Relaxed structures: ScAlO3

In ScAlO3, one O atom in 24 (site 1 of 2) was replaced by H, As or Br. All runs used one cell of 40 atoms, in which the atoms and the lattice relaxed.

H substituting for O (site 1 of 2) in ScAlO3 (Pnma), 1 in 24, spin-polarized, relaxed in HSE06:
40
Lattice="-5.217 0 -4.9314 5.2035 0 -4.9173 0 -7.2287 0" pbc="T T T"
Al -0.013 -7.217 -9.831
Al -0.013 -3.626 -9.831
O 0.231 -1.807 -9.246
O -1.01 -6.811 -8.315
O -1.01 -4.032 -8.315
Sc 0.316 -5.422 -7.51
Sc -0.388 -1.807 -7.277
H 2.331 -5.422 -6.868
O -2.846 -5.422 -6.783
O 1.032 -3.174 -6.437
O 1.032 -0.44 -6.437
O -1.592 -3.171 -5.872
O 3.599 -3.179 -5.88
O -1.592 -0.443 -5.872
O 3.599 -0.435 -5.88
O -0.24 -5.422 -5.522
Sc -2.974 -1.807 -5.104
Sc 2.226 -1.807 -4.985
Al -0.002 -7.219 -4.914
Sc 2.95 -5.422 -4.908
Al -0.002 -3.624 -4.914
Sc -2.251 -5.422 -4.82
O 0.212 -1.807 -4.332
O 1.547 -6.814 -3.95
O 1.547 -4.029 -3.95
O -3.618 -6.757 -3.938
O -3.618 -4.086 -3.938
O -1.053 -6.766 -3.4
O -1.053 -4.077 -3.4
O -2.35 -1.807 -3.109
O 2.828 -1.807 -3.034
Sc 0.34 -5.422 -2.55
Al 2.606 -7.196 -2.476
Al 2.606 -3.647 -2.476
Al -2.61 -3.516 -2.505
Al -2.61 -0.098 -2.505
Sc -0.321 -1.807 -2.346
O 1.023 -3.157 -1.487
O 1.023 -0.457 -1.487
O -0.154 -5.422 -0.566

H substituting for O (site 1 of 2) in ScAlO3 (Pnma), 1 in 24, spin-polarized, relaxed in PBEsol:
40
Lattice="-5.232 0 -4.9426 5.2018 0 -4.9109 0 -7.2181 0" pbc="T T T"
Al -0.032 -7.214 -9.839
Al -0.032 -3.613 -9.839
O 0.208 -1.805 -9.247
O -1.046 -6.786 -8.334
O -1.046 -4.041 -8.334
Sc 0.312 -5.414 -7.527
Sc -0.403 -1.805 -7.272
O -2.872 -5.414 -6.783
H 2.375 -5.414 -6.836
O 1.017 -3.176 -6.448
O 1.017 -0.433 -6.448
O -1.604 -3.164 -5.876
O 3.589 -3.173 -5.874
O -1.604 -0.445 -5.876
O 3.589 -0.436 -5.874
O -0.224 -5.414 -5.53
Sc -2.993 -1.805 -5.104
Sc 2.226 -1.805 -4.983
Al -0.009 -7.206 -4.92
Al -0.009 -3.621 -4.92
Sc -2.247 -5.414 -4.824
Sc 2.966 -5.414 -4.83
O 0.214 -1.805 -4.331
O -3.629 -6.756 -3.968
O 1.565 -6.791 -3.97
O -3.629 -4.071 -3.968
O 1.565 -4.036 -3.97
O -1.055 -6.757 -3.401
O -1.055 -4.07 -3.401
O -2.359 -1.805 -3.121
O 2.826 -1.805 -3.03
Al 2.599 -7.19 -2.463
Sc 0.332 -5.414 -2.546
Al 2.599 -3.637 -2.463
Al -2.62 -3.521 -2.512
Al -2.62 -0.088 -2.512
Sc -0.342 -1.805 -2.351
O 1.013 -3.154 -1.5
O 1.013 -0.455 -1.5
O -0.197 -5.414 -0.551

H substituting for O (site 1 of 2) in ScAlO3 (Pnma), 1 in 24, spin-polarized, relaxed in r2SCAN:
40
Lattice="-5.2311 0 -4.9472 5.2074 0 -4.9224 0 -7.2276 0" pbc="T T T"
Al -0.023 -7.221 -9.852
Al -0.023 -3.62 -9.852
O 0.212 -1.807 -9.272
O -1.036 -6.813 -8.345
O -1.036 -4.028 -8.345
Sc 0.307 -5.421 -7.529
Sc -0.396 -1.807 -7.292
H 2.361 -5.421 -6.864
O -2.855 -5.421 -6.804
O 1.026 -3.183 -6.453
O 1.026 -0.431 -6.453
O -1.598 -3.175 -5.887
O 3.599 -3.183 -5.89
O -1.598 -0.439 -5.887
O 3.599 -0.431 -5.89
O -0.225 -5.421 -5.527
Sc -2.984 -1.807 -5.111
Sc 2.23 -1.807 -4.99
Al -0.006 -7.216 -4.925
Sc 2.963 -5.421 -4.876
Al -0.006 -3.625 -4.925
Sc -2.255 -5.421 -4.836
O 0.208 -1.807 -4.346
O -3.628 -6.768 -3.962
O 1.559 -6.812 -3.97
O -3.628 -4.073 -3.962
O 1.559 -4.03 -3.97
O -1.057 -6.774 -3.409
O -1.057 -4.068 -3.409
O -2.366 -1.807 -3.114
O 2.821 -1.807 -3.028
Al 2.604 -7.198 -2.474
Sc 0.33 -5.421 -2.547
Al 2.604 -3.643 -2.474
Al -2.619 -3.521 -2.514
Al -2.619 -0.092 -2.514
Sc -0.333 -1.807 -2.356
O 1.019 -3.164 -1.496
O 1.019 -0.45 -1.496
O -0.173 -5.421 -0.544

As substituting for O (site 1 of 2) in ScAlO3 (Pnma), 1 in 24, spin-polarized, relaxed in HSE06:
40
Lattice="-5.2604 0 -5.0326 5.1477 0 -4.9133 0 -7.5715 0" pbc="T T T"
O 0.145 -1.893 -9.295
O -1.131 -7.165 -8.412
O -1.131 -4.192 -8.412
Sc 0.22 -5.679 -7.757
Sc -0.442 -1.893 -7.308
O -2.928 -5.679 -6.941
As 2.41 -5.679 -6.584
O 0.972 -3.186 -6.468
O 0.972 -0.6 -6.468
O -1.639 -3.272 -5.981
O 3.64 -3.161 -5.975
O 3.64 -0.625 -5.975
O -1.639 -0.514 -5.981
O -0.304 -5.679 -5.692
Sc -3.034 -1.893 -5.191
Sc 2.217 -1.893 -5.086
Al -0.036 -3.77 -5.002
Al -0.036 -0.015 -5.002
Sc -2.301 -5.679 -4.884
Al 5.118 -3.73 -4.935
Al 5.118 -0.056 -4.935
Sc 2.942 -5.679 -4.259
O 0.202 -1.893 -4.35
O -3.701 -7.134 -4.111
O -3.701 -4.224 -4.111
O 1.481 -7.112 -3.903
O 1.481 -4.245 -3.903
O -1.082 -7.08 -3.552
O -1.082 -4.277 -3.552
O -2.369 -1.893 -3.236
O 2.786 -1.893 -3.057
Sc 0.242 -5.679 -2.599
Al -2.662 -3.587 -2.63
Al -2.662 -0.199 -2.63
Al 2.536 -3.7 -2.42
Sc -0.326 -1.893 -2.354
Al 2.536 -0.086 -2.42
O 1.026 -3.256 -1.478
O 1.026 -0.53 -1.478
O -0.235 -5.679 -0.524

As substituting for O (site 1 of 2) in ScAlO3 (Pnma), 1 in 24, spin-polarized, relaxed in PBEsol:
40
Lattice="-5.2585 0 -5.0269 5.15 0 -4.9121 0 -7.5651 0" pbc="T T T"
O 0.147 -1.891 -9.284
O -1.12 -7.165 -8.393
O -1.12 -4.183 -8.393
Sc 0.241 -5.674 -7.759
Al -2.723 -3.703 -7.443
Al -2.723 -0.079 -7.443
Sc -0.446 -1.891 -7.303
O -2.929 -5.674 -6.928
As 2.418 -5.674 -6.57
O 0.973 -3.182 -6.473
O 0.973 -0.6 -6.473
O -1.64 -3.27 -5.967
O 3.634 -3.157 -5.972
O 3.634 -0.625 -5.972
O -1.64 -0.513 -5.967
O -0.297 -5.674 -5.694
Sc -3.036 -1.891 -5.192
Sc 2.216 -1.891 -5.082
Al -0.031 -3.773 -5.004
Al -0.031 -0.01 -5.004
Sc -2.297 -5.674 -4.873
Al 5.115 -3.724 -4.931
Al 5.115 -0.058 -4.931
Sc 2.955 -5.674 -4.252
O 0.204 -1.891 -4.348
O -3.695 -7.124 -4.114
O -3.695 -4.223 -4.114
O 1.485 -7.102 -3.907
O 1.485 -4.246 -3.907
O -1.078 -7.07 -3.544
O -1.078 -4.278 -3.544
O -2.359 -1.891 -3.247
O 2.783 -1.891 -3.057
Sc 0.238 -5.674 -2.595
Al -2.659 -3.584 -2.63
Al -2.659 -0.199 -2.63
Sc -0.325 -1.891 -2.358
O 1.017 -3.253 -1.482
O 1.017 -0.529 -1.482
O -0.242 -5.674 -0.516

As substituting for O (site 1 of 2) in ScAlO3 (Pnma), 1 in 24, spin-polarized, relaxed in r2SCAN:
40
Lattice="-5.2669 0 -5.0346 5.1596 0 -4.9212 0 -7.5695 0" pbc="T T T"
O 0.145 -1.892 -9.31
O -1.125 -7.172 -8.417
O -1.125 -4.182 -8.417
Sc 0.228 -5.677 -7.759
Sc -0.441 -1.892 -7.32
O -2.926 -5.677 -6.95
As 2.422 -5.677 -6.598
O 0.974 -3.191 -6.48
O 0.974 -0.594 -6.48
O -1.641 -3.279 -5.982
O 3.647 -3.163 -5.98
O 3.647 -0.622 -5.98
O -1.641 -0.506 -5.982
O -0.3 -5.677 -5.69
Sc -3.037 -1.892 -5.194
Sc 2.223 -1.892 -5.085
Al -0.034 -3.769 -5.008
Al -0.034 -0.016 -5.008
Sc -2.304 -5.677 -4.889
Al 5.13 -3.727 -4.941
Al 5.13 -0.057 -4.941
O 0.197 -1.892 -4.362
Sc 2.955 -5.677 -4.275
O -3.702 -7.14 -4.115
O -3.702 -4.214 -4.115
O 1.49 -7.117 -3.916
O 1.49 -4.237 -3.916
O -1.078 -7.086 -3.549
O -1.078 -4.268 -3.549
O -2.373 -1.892 -3.236
O 2.783 -1.892 -3.054
Sc 0.243 -5.677 -2.597
Al -2.664 -3.584 -2.63
Al -2.664 -0.2 -2.63
Al 2.541 -3.703 -2.424
Sc -0.324 -1.892 -2.361
Al 2.541 -0.082 -2.424
O 1.025 -3.265 -1.485
O 1.025 -0.52 -1.485
O -0.229 -5.677 -0.515

Br substituting for O (site 1 of 2) in ScAlO3 (Pnma), 1 in 24, spin-polarized, relaxed in HSE06:
40
Lattice="-5.2245 0 -4.9835 5.1645 0 -4.9197 0 -7.6011 0" pbc="T T T"
O 0.221 -1.9 -9.289
O -1.084 -7.332 -8.375
O -1.084 -4.07 -8.375
Sc 0.068 -5.701 -7.683
Sc -0.405 -1.9 -7.314
O -2.825 -5.701 -6.946
Br 2.386 -5.701 -6.555
O 1.033 -3.213 -6.447
O 1.033 -0.587 -6.447
O -1.599 -3.279 -5.951
O 3.652 -3.194 -5.995
O 3.652 -0.606 -5.995
O -1.599 -0.522 -5.951
O -0.335 -5.701 -5.604
Sc -2.979 -1.9 -5.179
Sc 2.226 -1.9 -5.096
Al -0.023 -3.788 -4.969
Al -0.023 -0.012 -4.969
Sc -2.301 -5.701 -4.872
O 0.219 -1.9 -4.338
Sc 3.046 -5.701 -4.193
O -3.642 -7.142 -4.026
O -3.642 -4.259 -4.026
O 1.482 -7.135 -3.903
O 1.482 -4.266 -3.903
O -1.074 -7.107 -3.502
O -1.074 -4.294 -3.502
O -2.329 -1.9 -3.23
O 2.749 -1.9 -3.054
Sc 0.279 -5.701 -2.614
Al -2.617 -3.576 -2.621
Al -2.617 -0.225 -2.621
Al 2.536 -3.683 -2.456
Al 2.536 -0.117 -2.456
Sc -0.299 -1.9 -2.344
O 1.039 -3.283 -1.472
O 1.039 -0.518 -1.472
O -0.192 -5.701 -0.497
Al -0.008 -3.748 -0.01
Al -0.008 -0.052 -0.01

Br substituting for O (site 1 of 2) in ScAlO3 (Pnma), 1 in 24, spin-polarized, relaxed in PBEsol:
40
Lattice="-5.2353 0 -4.9848 5.1689 0 -4.9145 0 -7.5858 0" pbc="T T T"
O 0.212 -1.896 -9.278
O -1.081 -7.296 -8.355
O -1.081 -4.082 -8.355
Sc 0.101 -5.689 -7.68
Sc -0.419 -1.896 -7.307
O -2.84 -5.689 -6.942
Br 2.389 -5.689 -6.546
O 1.028 -3.206 -6.45
O 1.028 -0.587 -6.45
O 3.647 -3.189 -5.983
O 3.647 -0.604 -5.983
O -1.612 -3.275 -5.941
O -1.612 -0.518 -5.941
O -0.331 -5.689 -5.617
Sc -2.996 -1.896 -5.185
Sc 2.224 -1.896 -5.087
Al -0.025 -3.781 -4.971
Al -0.025 -0.012 -4.971
Sc -2.3 -5.689 -4.871
Al 5.155 -3.746 -4.923
Al 5.155 -0.047 -4.923
O 0.216 -1.896 -4.335
Sc 3.043 -5.689 -4.2
O -3.652 -7.119 -4.029
O -3.652 -4.26 -4.029
O 1.49 -7.12 -3.911
O 1.49 -4.259 -3.911
O -1.075 -7.089 -3.499
O -1.075 -4.29 -3.499
O -2.324 -1.896 -3.245
O 2.757 -1.896 -3.054
Sc 0.274 -5.689 -2.61
Al -2.623 -3.567 -2.624
Al -2.623 -0.226 -2.624
Al 2.539 -3.689 -2.448
Al 2.539 -0.104 -2.448
Sc -0.302 -1.896 -2.345
O 1.031 -3.278 -1.476
O 1.031 -0.515 -1.476
O -0.203 -5.689 -0.492

Br substituting for O (site 1 of 2) in ScAlO3 (Pnma), 1 in 24, spin-polarized, relaxed in r2SCAN:
40
Lattice="-5.2355 0 -4.9917 5.1742 0 -4.9266 0 -7.6011 0" pbc="T T T"
O 0.217 -1.9 -9.309
O -1.085 -7.334 -8.384
O -1.085 -4.067 -8.384
Sc 0.076 -5.701 -7.692
Sc -0.41 -1.9 -7.329
O -2.827 -5.701 -6.962
Br 2.394 -5.701 -6.568
O 1.032 -3.217 -6.46
O 1.032 -0.583 -6.46
O -1.606 -3.287 -5.956
O 3.657 -3.198 -5.998
O 3.657 -0.603 -5.998
O -1.606 -0.514 -5.956
O -0.33 -5.701 -5.612
Sc -2.986 -1.9 -5.186
Sc 2.229 -1.9 -5.097
Al -0.023 -3.788 -4.978
Al -0.023 -0.013 -4.978
Sc -2.306 -5.701 -4.884
O 0.212 -1.9 -4.35
Sc 3.05 -5.701 -4.209
O -3.651 -7.148 -4.033
O -3.651 -4.254 -4.033
O 1.49 -7.143 -3.916
O 1.49 -4.259 -3.916
O -1.074 -7.115 -3.506
O -1.074 -4.287 -3.506
O -2.336 -1.9 -3.233
O 2.749 -1.9 -3.052
Sc 0.275 -5.701 -2.611
Al -2.623 -3.574 -2.625
Al -2.623 -0.227 -2.625
Al 2.541 -3.688 -2.458
Al 2.541 -0.112 -2.458
Sc -0.298 -1.9 -2.352
O 1.038 -3.293 -1.478
O 1.038 -0.508 -1.478
O -0.188 -5.701 -0.487
Al -0.008 -3.748 -0.009
Al -0.008 -0.053 -0.009
